Relaxed structures: InGaAlN3

One point defect at a time was put into InGaAlN3: N vacancy (next to 2 Ga and 2 In); In vacancy. The perfect cell has 30 atoms. Its lattice was held, and the atoms relaxed.

A neutral N vacancy (next to 2 Ga and 2 In) in InGaAlN3 (Imm2), 30-atom cell, relaxed in PBEsol (Quantum ESPRESSO):
29
Lattice="-6.5105 -3.2576 0 3.2553 -6.5152 0 4.8829 -1.6288 6.9503" pbc="T T T"
In -3.253 -6.319 0.065
In -3.258 -3.454 0.065
N -0.012 -8.234 1.318
N -3.243 -8.054 1.318
N 0.055 -4.913 1.3
N -0.055 -1.602 1.3
Ga -1.628 -8.144 2.409
Ga 1.598 -8.148 2.415
Ga -1.498 -4.901 2.441
Ga 1.657 -4.882 2.415
Ga 1.498 -1.614 2.441
N -1.627 -6.517 3.524
N 1.628 -6.515 3.518
N 4.882 -6.513 3.524
N -1.625 -3.277 3.517
N 1.625 -3.238 3.517
Al 0.006 -9.778 4.557
Al 0.015 -6.515 4.563
Al 3.24 -6.515 4.563
Al 0 -3.258 4.58
Al 3.249 -3.252 4.557
N 3.255 -1.629 5.542
N 0.023 -8.144 5.55
N 3.231 -8.143 5.557
N 0.024 -4.887 5.557
N 3.232 -4.886 5.55
In 1.632 -11.334 6.911
In 4.879 -8.212 6.911
In 4.883 -4.886 6.899

A neutral In vacancy in InGaAlN3 (Imm2), 30-atom cell, spin-polarized, relaxed in PBEsol (Quantum ESPRESSO):
29
Lattice="-6.5105 -3.2576 0 3.2553 -6.5152 0 4.8829 -1.6288 6.9503" pbc="T T T"
N 0 -8.144 1.321
N -3.255 -4.931 1.322
N 0 -4.842 1.322
N 3.247 -4.847 1.441
N 0.008 -1.669 1.441
Ga -1.61 -8.169 2.421
Ga 1.61 -8.119 2.421
Ga -1.628 -4.886 2.413
Ga 1.601 -4.9 2.441
Ga 1.654 -1.615 2.441
N -1.627 -6.529 3.514
N 1.628 -3.258 3.538
N -1.629 -3.243 3.514
N 1.614 -6.517 3.552
N 4.897 -6.514 3.552
Al 3.27 -3.279 4.543
Al -0.015 -3.237 4.543
Al 0.026 -9.758 4.555
Al -0.026 -6.53 4.555
Al 3.255 -6.515 4.567
N 0.021 -4.882 5.456
N 3.235 -1.633 5.456
N 0 -8.144 5.564
N 3.295 -8.142 5.567
N 3.215 -4.888 5.567
In 1.649 -8.251 6.911
In 4.996 -8.121 6.927
In 1.514 -4.91 6.927
In 4.861 -4.779 6.911
